Tetragonal SrCa4Ag5 from first principles

The starting structure is a calculated one from the Alexandria database (agm003643822).

Our DFT code relaxed the cell in r2SCAN, with our DFT code's soft PAW datasets, plane waves to 500 eV, Gaussian smearing of 0.1 eV. That geometry also served for the hybrid HSE06 (our DFT code). A copy was also relaxed with PBEsol (our DFT code) and the machine-learned potential PET-OMat-S.

Computing times, on virtual CPUs of a shared AMD EPYC server
Method | k-points | One run
r2SCAN (our DFT code) | 8×8×2 | 63 s on 1 CPU
r2SCAN (VASP) | 8×8×2 | not given
PBEsol (our DFT code) | 8×8×2 | 34 s on 1 CPU
mTASK (VASP) | 8×8×2 | not given
r2SCAN+SOC (our DFT code) | 8×8×2 | 88 s on 2 CPUs
HSE06 (our DFT code) | 8×8×2 | 52 s on 6 CPUs
HISS (our DFT code) | 8×8×2 | 49 s on 6 CPUs
PET-OMat-S | n/a | under 1 s on 1 CPU
One run is the wall time to compute the 10-atom cell from scratch, at fixed geometry with those k-points, plus any analysis of its bands, orbitals and charges, which differs between methods.

HSE06 tends to make a metal's bands too wide and its moments too large, so a GGA is often nearer to measurement. The density of states is a broadened average over interpolated bands, and can be 20% or more from the value at the Fermi level itself. The k-mesh alone can make changes of about 3% in the density of states, so its trend here is hardly resolved.

{"space_group": "P4/mmm (No. 123)", "abc_angstrom": [3.751, 3.751, 18.446], "angles": [90, 90, 90], "sites": [["Ca", "2g", 0, 0, 0.207], ["Ca", "2g", 0, 0, 0.402], ["Sr", "1a", 0, 0, 0], ["Ag", "1d", 0.5, 0.5, 0.5], ["Ag", "2h", 0.5, 0.5, 0.1139], ["Ag", "2h", 0.5, 0.5, 0.3034]]}

Property | Method and value
Formation energy (eV/atom) | r2SCAN gives −0.270, PBEsol gives −0.276, PET-OMat-S gives −0.309
Volume per atom (Å³) | r2SCAN gives 25.96, PBEsol gives 24.98, PET-OMat-S gives 26.67
Bulk modulus (GPa) | PBEsol gives 40, PET-OMat-S gives 35
Density of states at E_F (states/eV per atom) | r2SCAN gives 0.68, HSE06 gives 0.61, PBEsol gives 0.69
Highest phonon at Γ (cm⁻¹) | PBEsol gives 187, PET-OMat-S gives 169

It has no band gap in r2SCAN. It has none in HSE06 or HISS either.

At 0 K, PBEsol finds no imaginary vibration at the zone centre.